Relaxed structures: HfO2

Films of HfO2 with (100) faces were cut to different thicknesses. Each has the bulk's composition, and bare surfaces. The in-plane lattice was held at the bulk's, and all atoms relaxed.

The (100) surface of HfO2 (Pca21), 5.3 Å film, relaxed in PBE (GPAW):
12
Lattice="5.0735 0 0 0 5.1016 0 0 0 18.06" pbc="T T F"
O 2.519 0.152 6.75
O 0.018 2.865 6.75
Hf 1.268 1.509 7.568
Hf 3.805 4.059 7.767
O 5.022 0.392 8.55
O 2.589 2.625 8.55
O 2.589 0.074 9.51
O 5.022 2.942 9.51
Hf 3.805 1.509 10.293
Hf 1.268 4.059 10.492
O 0.018 0.314 11.31
O 2.519 2.703 11.31

The (100) surface of HfO2 (Pca21), 7.9 Å film, relaxed in PBE (GPAW):
18
Lattice="5.0735 0 0 0 5.1016 0 0 0 20.6938" pbc="T T F"
O 2.502 0.086 6.637
O 0.034 2.93 6.637
Hf 1.268 1.508 7.357
Hf 3.805 4.059 7.718
O 4.967 0.528 8.39
O 2.643 2.489 8.39
O 4.979 3.109 9.462
O 2.631 5.01 9.461
Hf 3.805 1.508 10.048
Hf 1.268 4.059 10.646
O 0.094 0.558 11.232
O 2.443 2.459 11.232
O 0.106 3.079 12.304
O 2.431 5.039 12.304
Hf 1.269 1.508 12.976
Hf 3.805 4.059 13.337
O 5.039 0.379 14.057
O 2.572 2.637 14.057

The (100) surface of HfO2 (Pca21), 10.5 Å film, relaxed in PBE (GPAW):
24
Lattice="5.0735 0 0 0 5.1016 0 0 0 23.3276" pbc="T T F"
O 2.501 0.079 6.513
O 0.036 2.938 6.513
Hf 1.268 1.508 7.219
Hf 3.805 4.059 7.601
O 4.962 0.541 8.254
O 2.648 2.476 8.254
O 4.974 3.128 9.353
O 2.636 4.991 9.353
Hf 3.805 1.508 9.899
Hf 1.268 4.059 10.564
O 0.121 0.61 11.097
O 2.416 2.407 11.097
O 0.121 3.161 12.231
O 2.416 4.957 12.231
Hf 1.268 1.508 12.764
Hf 3.805 4.059 13.428
O 4.974 0.577 13.975
O 2.636 2.44 13.975
O 4.962 3.092 15.074
O 2.648 5.026 15.074
Hf 3.805 1.508 15.726
Hf 1.268 4.059 16.109
O 0.036 0.387 16.814
O 2.501 2.629 16.814
